Relaxed structures: Ba3HfSn2O9

The amount of Bi in Ba3HfSn2O9 was varied, by putting it in place of one Sn atom in cells of 45 and 30 atoms. In each cell the atoms and the lattice relaxed.

Ba3HfSn2O9 (P-3m1), relaxed in r2SCAN+D3(BJ)-ATM:
{"group": "P-3m1", "cell": {"a": 5.85, "c": 7.166}, "sites": [["Ba", "1a", 0, 0, 0], ["Ba", "2d", "1/3", "2/3", 0.6695], ["Hf", "1b", 0, 0, 0.5], ["O", "3e", 0, 0.5, 0], ["O", "6i", 0.1671, 0.3343, 0.3326], ["Sn", "2d", "1/3", "2/3", 0.1669]]}

Bi substituting for Sn in Ba3HfSn2O9 (P-3m1), 16.7% Bi, spin-polarized, relaxed in r2SCAN:
{"group": "R3", "cell": {"a": 10.225, "c": 21.686}, "sites": [["Ba", "3a", 0, 0, 0.1099], ["Ba", "3a", 0, 0, 0.4426], ["Ba", "3a", 0, 0, 0.7775], ["Ba", "9b", 0.0002, 0.3353, 0.6664], ["Ba", "9b", 0.0019, 0.6681, 0.8902], ["Bi", "3a", 0, 0, 0.6112], ["Hf", "9b", 0.0009, 0.3377, 0.499], ["O", "9b", 0.0005, 0.5004, 0.1111], ["O", "9b", 0.0006, 0.8241, 0.6689], ["O", "9b", 0.0015, 0.4986, 0.7772], ["O", "9b", 0.0016, 0.1658, 0.8886], ["O", "9b", 0.0032, 0.8359, 0.9999], ["O", "9b", 0.1605, 0.4928, 0.22], ["O", "9b", 0.1646, 0.8291, 0.778], ["O", "9b", 0.1664, 0.1634, 0.3338], ["O", "9b", 0.1667, 0.0015, 0.2225], ["Sn", "3a", 0, 0, 0.2774], ["Sn", "3a", 0, 0, 0.9444], ["Sn", "9b", 0.0049, 0.6706, 0.0567]]}

Bi substituting for Sn in Ba3HfSn2O9 (P-3m1), 16.7% Bi, spin-polarized, relaxed in PBEsol:
{"group": "R3", "cell": {"a": 10.192, "c": 21.616}, "sites": [["Ba", "3a", 0, 0, 0.1096], ["Ba", "3a", 0, 0, 0.4425], ["Ba", "3a", 0, 0, 0.7775], ["Ba", "9b", 0.0002, 0.3356, 0.6665], ["Ba", "9b", 0.0019, 0.6683, 0.8903], ["Bi", "3a", 0, 0, 0.6111], ["Hf", "9b", 0.0008, 0.3377, 0.4991], ["O", "9b", 0.0007, 0.5002, 0.1114], ["O", "9b", 0.001, 0.8248, 0.6688], ["O", "9b", 0.0017, 0.1662, 0.8884], ["O", "9b", 0.0018, 0.4983, 0.7773], ["O", "9b", 0.0034, 0.8359, 0.9999], ["O", "9b", 0.1606, 0.493, 0.2199], ["O", "9b", 0.1648, 0.8295, 0.7782], ["O", "9b", 0.1664, 0.1634, 0.3337], ["O", "9b", 0.1672, 0.0016, 0.2223], ["Sn", "3a", 0, 0, 0.2772], ["Sn", "3a", 0, 0, 0.9442], ["Sn", "9b", 0.0049, 0.6705, 0.0569]]}

Bi substituting for Sn in Ba3HfSn2O9 (P-3m1), 16.7% Bi, spin-polarized, relaxed in r2SCAN+D3(BJ)-ATM:
{"group": "R3", "cell": {"a": 10.204, "c": 21.64}, "sites": [["Ba", "3a", 0, 0, 0.1094], ["Ba", "3a", 0, 0, 0.4441], ["Ba", "3a", 0, 0, 0.7766], ["Ba", "9b", 0.0002, 0.3352, 0.3331], ["Ba", "9b", 0.0018, 0.668, 0.5568], ["Bi", "3a", 0, 0, 0.2779], ["Hf", "9b", 0.001, 0.3378, 0.1657], ["O", "9b", 0.0005, 0.5005, 0.7778], ["O", "9b", 0.0006, 0.8242, 0.3355], ["O", "9b", 0.0015, 0.4986, 0.4439], ["O", "9b", 0.0016, 0.1658, 0.5553], ["O", "9b", 0.0032, 0.8359, 0.6666], ["O", "9b", 0.1606, 0.4928, 0.8867], ["O", "9b", 0.1645, 0.8291, 0.4446], ["O", "9b", 0.1664, 0.1635, 0.0004], ["O", "9b", 0.1667, 0.0015, 0.8891], ["Sn", "3a", 0, 0, 0.6111], ["Sn", "3a", 0, 0, 0.9441], ["Sn", "9b", 0.005, 0.6707, 0.7233]]}

Bi substituting for Sn in Ba3HfSn2O9 (P-3m1), 25% Bi, spin-polarized, relaxed in r2SCAN:
30
Lattice="2.9589 -5.1249 0 2.9589 5.1249 0 0 0 14.5294" pbc="T T T"
Sn 2.959 1.708 1.176
Ba 2.959 -1.708 2.348
O 1.489 0.86 2.357
O 4.429 0.86 2.357
O 2.959 3.405 2.357
Hf 0 0 3.529
O 2.959 -3.467 4.758
O 1.436 -0.829 4.758
O 4.482 -0.829 4.758
Ba 2.959 1.708 4.84
Bi 2.959 -1.708 6.055
Ba 0 0 7.292
O 2.959 0.067 7.343
O 1.537 2.529 7.343
O 4.381 2.529 7.343
Sn 2.959 1.708 8.582
Ba 2.959 -1.708 9.715
O 1.477 0.853 9.747
O 4.44 0.853 9.747
O 2.959 3.419 9.747
Hf 0 0 10.936
O 2.959 -3.411 12.134
O 1.484 -0.857 12.134
O 4.434 -0.857 12.134
Ba 2.959 1.708 12.157
Sn 2.959 -1.708 13.316
O 1.481 -2.562 14.512
O 4.437 -2.562 14.512
Ba 0 0 14.5
O 2.959 -0.001 14.512

Bi substituting for Sn in Ba3HfSn2O9 (P-3m1), 25% Bi, spin-polarized, relaxed in PBEsol:
30
Lattice="2.9489 -5.1076 0 2.9489 5.1076 0 0 0 14.4818" pbc="T T T"
Sn 2.949 1.703 1.176
Ba 2.949 -1.703 2.337
O 1.48 0.855 2.353
O 4.417 0.855 2.353
O 2.949 3.398 2.353
Hf 0 0 3.519
O 2.949 -3.456 4.741
O 1.431 -0.826 4.741
O 4.467 -0.826 4.741
Ba 2.949 1.703 4.826
Bi 2.949 -1.703 6.032
Ba 0 0 7.271
O 2.949 0.064 7.315
O 1.53 2.522 7.315
O 4.368 2.522 7.315
Sn 2.949 1.703 8.557
Ba 2.949 -1.703 9.682
O 1.469 0.848 9.719
O 4.428 0.848 9.719
O 2.949 3.411 9.719
Hf 0 0 10.9
O 2.949 -3.404 12.091
O 1.476 -0.852 12.091
O 4.422 -0.852 12.091
Ba 2.949 1.703 12.12
Sn 2.949 -1.703 13.268
O 1.476 -2.553 14.465
O 4.422 -2.553 14.465
Ba 0 0 14.453
O 2.949 -0.001 14.465

Bi substituting for Sn in Ba3HfSn2O9 (P-3m1), 25% Bi, spin-polarized, relaxed in r2SCAN+D3(BJ)-ATM:
30
Lattice="2.9527 -5.1142 0 2.9527 5.1142 0 0 0 14.4988" pbc="T T T"
Sn 2.953 1.705 1.173
Ba 2.953 -1.705 2.345
O 1.486 0.858 2.352
O 4.419 0.858 2.352
O 2.953 3.398 2.352
Hf 0 0 3.522
O 2.953 -3.459 4.749
O 1.433 -0.827 4.749
O 4.472 -0.827 4.749
Ba 2.953 1.705 4.829
Bi 2.953 -1.705 6.042
Ba 0 0 7.276
O 2.953 0.066 7.327
O 1.534 2.524 7.327
O 4.372 2.524 7.327
Sn 2.953 1.705 8.563
Ba 2.953 -1.705 9.695
O 1.474 0.851 9.727
O 4.431 0.851 9.727
O 2.953 3.412 9.727
Hf 0 0 10.913
O 2.953 -3.404 12.108
O 1.481 -0.855 12.108
O 4.424 -0.855 12.108
Ba 2.953 1.705 12.13
Sn 2.953 -1.705 13.288
O 1.478 -2.556 14.482
O 4.428 -2.556 14.482
Ba 0 0 14.47
O 2.953 -0.001 14.482
